Relaxed structures: SrNiSn2Ge

In SrNiSn2Ge, every Sr atom was replaced by Ca, Ba or La. Each began in the structure of SrNiSn2Ge, and the atoms and the lattice relaxed within its symmetry.

SrNiSn2Ge (I4mm), relaxed in WC (GPAW):
{"group": "I4mm", "cell": {"a": 4.597, "c": 10.497}, "sites": [["Ge", "2a", 0, 0, 0.4265], ["Ni", "2a", 0, 0, 0.6453], ["Sn", "4b", 0, 0.5, 0.2515], ["Sr", "2a", 0, 0, 0.9974]]}

CaNiSn2Ge (I4mm), relaxed in PBEsol (our DFT code):
{"group": "I4mm", "cell": {"a": 4.537, "c": 10.377}, "sites": [["Ca", "2a", 0, 0, 0.9959], ["Ge", "2a", 0, 0, 0.4277], ["Ni", "2a", 0, 0, 0.6448], ["Sn", "4b", 0, 0.5, 0.2519]]}

CaNiSn2Ge (I4mm), relaxed in WC (GPAW):
{"group": "I4mm", "cell": {"a": 4.544, "c": 10.389}, "sites": [["Ca", "2a", 0, 0, 0.9959], ["Ge", "2a", 0, 0, 0.4277], ["Ni", "2a", 0, 0, 0.6451], ["Sn", "4b", 0, 0.5, 0.2518]]}

CaNiSn2Ge (I4mm), relaxed in r2SCAN+rVV10 (our DFT code):
{"group": "I4mm", "cell": {"a": 4.534, "c": 10.432}, "sites": [["Ca", "2a", 0, 0, 0.9959], ["Ge", "2a", 0, 0, 0.4279], ["Ni", "2a", 0, 0, 0.6443], ["Sn", "4b", 0, 0.5, 0.2521]]}

CaNiSn2Ge (I4mm), relaxed in HSE06 (our DFT code):
{"group": "I4mm", "cell": {"a": 4.54, "c": 10.523}, "sites": [["Ca", "2a", 0, 0, 0.9972], ["Ge", "2a", 0, 0, 0.4275], ["Ni", "2a", 0, 0, 0.6435], ["Sn", "4b", 0, 0.5, 0.252]]}

CaNiSn2Ge (I4mm), relaxed in HISS (our DFT code):
{"group": "I4mm", "cell": {"a": 4.509, "c": 10.529}, "sites": [["Ca", "2a", 0, 0, 0.998], ["Ge", "2a", 0, 0, 0.427], ["Ni", "2a", 0, 0, 0.6425], ["Sn", "4b", 0, 0.5, 0.2524]]}

BaNiSn2Ge (I4mm), relaxed in PBEsol (our DFT code):
{"group": "I4mm", "cell": {"a": 4.662, "c": 10.576}, "sites": [["Ba", "2a", 0, 0, 0.9982], ["Ge", "2a", 0, 0, 0.4247], ["Ni", "2a", 0, 0, 0.6462], ["Sn", "4b", 0, 0.5, 0.2516]]}

BaNiSn2Ge (I4mm), relaxed in WC (GPAW):
{"group": "I4mm", "cell": {"a": 4.672, "c": 10.603}, "sites": [["Ba", "2a", 0, 0, 0.9983], ["Ge", "2a", 0, 0, 0.4248], ["Ni", "2a", 0, 0, 0.6465], ["Sn", "4b", 0, 0.5, 0.2514]]}

BaNiSn2Ge (I4mm), relaxed in r2SCAN+rVV10 (our DFT code):
{"group": "I4mm", "cell": {"a": 4.684, "c": 10.641}, "sites": [["Ba", "2a", 0, 0, 0.9986], ["Ge", "2a", 0, 0, 0.4241], ["Ni", "2a", 0, 0, 0.6461], ["Sn", "4b", 0, 0.5, 0.2517]]}

BaNiSn2Ge (I4mm), relaxed in HSE06 (our DFT code):
{"group": "I4mm", "cell": {"a": 4.683, "c": 10.71}, "sites": [["Ba", "2a", 0, 0, 0.9988], ["Ge", "2a", 0, 0, 0.4237], ["Ni", "2a", 0, 0, 0.6465], ["Sn", "4b", 0, 0.5, 0.2517]]}

BaNiSn2Ge (I4mm), relaxed in HISS (our DFT code):
{"group": "I4mm", "cell": {"a": 4.659, "c": 10.688}, "sites": [["Ba", "2a", 0, 0, 0.9994], ["Ge", "2a", 0, 0, 0.4227], ["Ni", "2a", 0, 0, 0.6464], ["Sn", "4b", 0, 0.5, 0.2519]]}

LaNiSn2Ge (I4mm), relaxed in PBEsol (our DFT code):
{"group": "I4mm", "cell": {"a": 4.601, "c": 10.2}, "sites": [["Ge", "2a", 0, 0, 0.4263], ["La", "2a", 0, 0, 0.9914], ["Ni", "2a", 0, 0, 0.6501], ["Sn", "4b", 0, 0.5, 0.2522]]}

LaNiSn2Ge (I4mm), relaxed in WC (GPAW):
{"group": "I4mm", "cell": {"a": 4.607, "c": 10.209}, "sites": [["Ge", "2a", 0, 0, 0.4264], ["La", "2a", 0, 0, 0.9914], ["Ni", "2a", 0, 0, 0.6504], ["Sn", "4b", 0, 0.5, 0.2521]]}

LaNiSn2Ge (I4mm), relaxed in r2SCAN+rVV10 (our DFT code):
{"group": "I4mm", "cell": {"a": 4.619, "c": 10.255}, "sites": [["Ge", "2a", 0, 0, 0.4262], ["La", "2a", 0, 0, 0.9912], ["Ni", "2a", 0, 0, 0.65], ["Sn", "4b", 0, 0.5, 0.2524]]}

LaNiSn2Ge (I4mm), relaxed in HSE06 (our DFT code):
{"group": "I4mm", "cell": {"a": 4.628, "c": 10.276}, "sites": [["Ge", "2a", 0, 0, 0.4261], ["La", "2a", 0, 0, 0.991], ["Ni", "2a", 0, 0, 0.6503], ["Sn", "4b", 0, 0.5, 0.2524]]}

LaNiSn2Ge (I4mm), relaxed in HISS (our DFT code):
{"group": "I4mm", "cell": {"a": 4.608, "c": 10.247}, "sites": [["Ge", "2a", 0, 0, 0.4256], ["La", "2a", 0, 0, 0.9914], ["Ni", "2a", 0, 0, 0.6501], ["Sn", "4b", 0, 0.5, 0.2526]]}

BaNiSn2Ge (I4mm), held on the lattice of SrNiSn2Ge, relaxed in r2SCAN (our DFT code):
{"group": "I4mm", "cell": {"a": 4.62, "c": 10.586}, "sites": [["Ba", "2a", 0, 0, 0.9993], ["Ge", "2a", 0, 0, 0.4235], ["Ni", "2a", 0, 0, 0.645], ["Sn", "4b", 0, 0.5, 0.2522]]}

BaNiSn2Ge (I4mm), held on the lattice of SrNiSn2Ge, relaxed in PBEsol (our DFT code):
{"group": "I4mm", "cell": {"a": 4.591, "c": 10.48}, "sites": [["Ba", "2a", 0, 0, 0.9988], ["Ge", "2a", 0, 0, 0.4242], ["Ni", "2a", 0, 0, 0.6453], ["Sn", "4b", 0, 0.5, 0.252]]}

BaNiSn2Ge (I4mm), held on the lattice of SrNiSn2Ge, relaxed in WC (GPAW):
{"group": "I4mm", "cell": {"a": 4.597, "c": 10.496}, "sites": [["Ba", "2a", 0, 0, 0.999], ["Ge", "2a", 0, 0, 0.4242], ["Ni", "2a", 0, 0, 0.6455], ["Sn", "4b", 0, 0.5, 0.2518]]}

BaNiSn2Ge (I4mm), held on the lattice of SrNiSn2Ge, relaxed in r2SCAN+rVV10 (our DFT code):
{"group": "I4mm", "cell": {"a": 4.599, "c": 10.534}, "sites": [["Ba", "2a", 0, 0, 0.9994], ["Ge", "2a", 0, 0, 0.4235], ["Ni", "2a", 0, 0, 0.6449], ["Sn", "4b", 0, 0.5, 0.2522]]}

BaNiSn2Ge (I4mm), held on the lattice of SrNiSn2Ge, relaxed in HSE06 (our DFT code):
{"group": "I4mm", "cell": {"a": 4.603, "c": 10.607}, "sites": [["Ba", "2a", 0, 0, 0.9995], ["Ge", "2a", 0, 0, 0.4233], ["Ni", "2a", 0, 0, 0.6451], ["Sn", "4b", 0, 0.5, 0.2522]]}

BaNiSn2Ge (I4mm), held on the lattice of SrNiSn2Ge, relaxed in HISS (our DFT code):
{"group": "I4mm", "cell": {"a": 4.575, "c": 10.584}, "sites": [["Ba", "2a", 0, 0, 0.0001], ["Ge", "2a", 0, 0, 0.4225], ["Ni", "2a", 0, 0, 0.6449], ["Sn", "4b", 0, 0.5, 0.2524]]}
